Relaxed structures: ZrNbAl4

Biaxial strain was applied to ZrNbAl4 in the (001) plane. Positive strain is tensile. The atoms and the rest of the lattice relaxed, so that the only stress is the imposed one.

ZrNbAl4 (F-43m), relaxed in optB86b-vdW (VASP):
{"group": "F-43m", "cell": {"a": 7.366}, "sites": [["Al", "16e", 0.1252, 0.1252, 0.3748], ["Nb", "4d", 0.25, 0.25, 0.75], ["Zr", "4a", 0, 0, 0]]}

ZrNbAl4 (F-43m), relaxed in r2SCAN+rVV10 (our DFT code):
{"group": "F-43m", "cell": {"a": 7.351}, "sites": [["Al", "16e", 0.1251, 0.1251, 0.6251], ["Nb", "4c", 0.25, 0.25, 0.25], ["Zr", "4a", 0, 0, 0]]}

ZrNbAl4 (F-43m), relaxed in MS0 (VASP):
{"group": "F-43m", "cell": {"a": 7.366}, "sites": [["Al", "16e", 0.1252, 0.1252, 0.3748], ["Nb", "4d", 0.25, 0.25, 0.75], ["Zr", "4a", 0, 0, 0]]}

ZrNbAl4 (F-43m), -0.5% biaxial strain in the (001) plane, relaxed in r2SCAN (our DFT code):
{"group": "I-4m2", "cell": {"a": 5.181, "c": 7.38}, "sites": [["Al", "8i", 0, 0.2501, 0.3747], ["Nb", "2d", 0, 0.5, 0.75], ["Zr", "2a", 0, 0, 0]]}

ZrNbAl4 (F-43m), -0.5% biaxial strain in the (001) plane, relaxed in PBEsol (our DFT code):
{"group": "I-4m2", "cell": {"a": 5.159, "c": 7.35}, "sites": [["Al", "8i", 0, 0.2501, 0.3747], ["Nb", "2d", 0, 0.5, 0.75], ["Zr", "2a", 0, 0, 0]]}

ZrNbAl4 (F-43m), -0.5% biaxial strain in the (001) plane, relaxed in optB86b-vdW (VASP):
{"group": "I-4m2", "cell": {"a": 5.182, "c": 7.384}, "sites": [["Al", "8i", 0, 0.2501, 0.3746], ["Nb", "2d", 0, 0.5, 0.75], ["Zr", "2a", 0, 0, 0]]}

ZrNbAl4 (F-43m), -0.5% biaxial strain in the (001) plane, relaxed in r2SCAN+rVV10 (our DFT code):
{"group": "I-4m2", "cell": {"a": 5.172, "c": 7.367}, "sites": [["Al", "8i", 0, 0.2501, 0.3747], ["Nb", "2d", 0, 0.5, 0.75], ["Zr", "2a", 0, 0, 0]]}

ZrNbAl4 (F-43m), -0.5% biaxial strain in the (001) plane, relaxed in MS0 (VASP):
{"group": "I-4m2", "cell": {"a": 5.183, "c": 7.384}, "sites": [["Al", "8i", 0, 0.2501, 0.3746], ["Nb", "2d", 0, 0.5, 0.75], ["Zr", "2a", 0, 0, 0]]}

ZrNbAl4 (F-43m), -0.5% biaxial strain in the (001) plane, relaxed in HSE06 (our DFT code):
{"group": "I-4m2", "cell": {"a": 5.172, "c": 7.369}, "sites": [["Al", "8i", 0, 0.2504, 0.3745], ["Nb", "2d", 0, 0.5, 0.75], ["Zr", "2a", 0, 0, 0]]}

ZrNbAl4 (F-43m), +0.5% biaxial strain in the (001) plane, relaxed in r2SCAN (our DFT code):
{"group": "I-4m2", "cell": {"a": 5.233, "c": 7.347}, "sites": [["Al", "8i", 0, 0.2505, 0.375], ["Nb", "2d", 0, 0.5, 0.75], ["Zr", "2a", 0, 0, 0]]}

ZrNbAl4 (F-43m), +0.5% biaxial strain in the (001) plane, relaxed in PBEsol (our DFT code):
{"group": "I-4m2", "cell": {"a": 5.211, "c": 7.315}, "sites": [["Al", "8i", 0, 0.2505, 0.6249], ["Nb", "2c", 0, 0.5, 0.25], ["Zr", "2a", 0, 0, 0]]}

ZrNbAl4 (F-43m), +0.5% biaxial strain in the (001) plane, relaxed in optB86b-vdW (VASP):
{"group": "I-4m2", "cell": {"a": 5.234, "c": 7.348}, "sites": [["Al", "8i", 0, 0.2505, 0.375], ["Nb", "2d", 0, 0.5, 0.75], ["Zr", "2a", 0, 0, 0]]}

ZrNbAl4 (F-43m), +0.5% biaxial strain in the (001) plane, relaxed in r2SCAN+rVV10 (our DFT code):
{"group": "I-4m2", "cell": {"a": 5.224, "c": 7.334}, "sites": [["Al", "8i", 0, 0.2505, 0.375], ["Nb", "2d", 0, 0.5, 0.75], ["Zr", "2a", 0, 0, 0]]}

ZrNbAl4 (F-43m), +0.5% biaxial strain in the (001) plane, relaxed in MS0 (VASP):
{"group": "I-4m2", "cell": {"a": 5.235, "c": 7.348}, "sites": [["Al", "8i", 0, 0.2506, 0.375], ["Nb", "2d", 0, 0.5, 0.75], ["Zr", "2a", 0, 0, 0]]}

ZrNbAl4 (F-43m), +0.5% biaxial strain in the (001) plane, relaxed in HSE06 (our DFT code):
{"group": "I-4m2", "cell": {"a": 5.224, "c": 7.334}, "sites": [["Al", "8i", 0, 0.2508, 0.3749], ["Nb", "2d", 0, 0.5, 0.75], ["Zr", "2a", 0, 0, 0]]}

ZrNbAl4 (F-43m), +1% biaxial strain in the (001) plane, relaxed in r2SCAN (our DFT code):
{"group": "I-4m2", "cell": {"a": 5.259, "c": 7.331}, "sites": [["Al", "8i", 0, 0.2507, 0.3752], ["Nb", "2d", 0, 0.5, 0.75], ["Zr", "2a", 0, 0, 0]]}

ZrNbAl4 (F-43m), +1% biaxial strain in the (001) plane, relaxed in PBEsol (our DFT code):
{"group": "I-4m2", "cell": {"a": 5.237, "c": 7.299}, "sites": [["Al", "8i", 0, 0.2507, 0.6248], ["Nb", "2c", 0, 0.5, 0.25], ["Zr", "2a", 0, 0, 0]]}

ZrNbAl4 (F-43m), +1% biaxial strain in the (001) plane, relaxed in optB86b-vdW (VASP):
{"group": "I-4m2", "cell": {"a": 5.26, "c": 7.331}, "sites": [["Al", "8i", 0, 0.2508, 0.6248], ["Nb", "2c", 0, 0.5, 0.25], ["Zr", "2a", 0, 0, 0]]}

ZrNbAl4 (F-43m), +1% biaxial strain in the (001) plane, relaxed in r2SCAN+rVV10 (our DFT code):
{"group": "I-4m2", "cell": {"a": 5.25, "c": 7.318}, "sites": [["Al", "8i", 0, 0.2507, 0.3752], ["Nb", "2d", 0, 0.5, 0.75], ["Zr", "2a", 0, 0, 0]]}

ZrNbAl4 (F-43m), +1% biaxial strain in the (001) plane, relaxed in MS0 (VASP):
{"group": "I-4m2", "cell": {"a": 5.261, "c": 7.331}, "sites": [["Al", "8i", 0, 0.2508, 0.6248], ["Nb", "2c", 0, 0.5, 0.25], ["Zr", "2a", 0, 0, 0]]}

ZrNbAl4 (F-43m), +1% biaxial strain in the (001) plane, relaxed in HSE06 (our DFT code):
{"group": "I-4m2", "cell": {"a": 5.25, "c": 7.317}, "sites": [["Al", "8i", 0, 0.2511, 0.3751], ["Nb", "2d", 0, 0.5, 0.75], ["Zr", "2a", 0, 0, 0]]}

ZrNbAl4 (F-43m), +1% biaxial strain in the (001) plane, other dimensions held, relaxed in r2SCAN (our DFT code):
{"group": "I-4m2", "cell": {"a": 5.259, "c": 7.363}, "sites": [["Al", "8i", 0, 0.2506, 0.3751], ["Nb", "2d", 0, 0.5, 0.75], ["Zr", "2a", 0, 0, 0]]}

ZrNbAl4 (F-43m), +1% biaxial strain in the (001) plane, other dimensions held, relaxed in PBEsol (our DFT code):
{"group": "I-4m2", "cell": {"a": 5.237, "c": 7.332}, "sites": [["Al", "8i", 0, 0.2506, 0.6249], ["Nb", "2c", 0, 0.5, 0.25], ["Zr", "2a", 0, 0, 0]]}

ZrNbAl4 (F-43m), +1% biaxial strain in the (001) plane, other dimensions held, relaxed in optB86b-vdW (VASP):
{"group": "I-4m2", "cell": {"a": 5.26, "c": 7.366}, "sites": [["Al", "8i", 0, 0.2506, 0.6249], ["Nb", "2c", 0, 0.5, 0.25], ["Zr", "2a", 0, 0, 0]]}

ZrNbAl4 (F-43m), +1% biaxial strain in the (001) plane, other dimensions held, relaxed in r2SCAN+rVV10 (our DFT code):
{"group": "I-4m2", "cell": {"a": 5.25, "c": 7.351}, "sites": [["Al", "8i", 0, 0.2506, 0.3751], ["Nb", "2d", 0, 0.5, 0.75], ["Zr", "2a", 0, 0, 0]]}

ZrNbAl4 (F-43m), +1% biaxial strain in the (001) plane, other dimensions held, relaxed in MS0 (VASP):
{"group": "I-4m2", "cell": {"a": 5.261, "c": 7.366}, "sites": [["Al", "8i", 0, 0.2507, 0.6249], ["Nb", "2c", 0, 0.5, 0.25], ["Zr", "2a", 0, 0, 0]]}

ZrNbAl4 (F-43m), +1% biaxial strain in the (001) plane, other dimensions held, relaxed in HSE06 (our DFT code):
{"group": "I-4m2", "cell": {"a": 5.25, "c": 7.352}, "sites": [["Al", "8i", 0, 0.2509, 0.375], ["Nb", "2d", 0, 0.5, 0.75], ["Zr", "2a", 0, 0, 0]]}
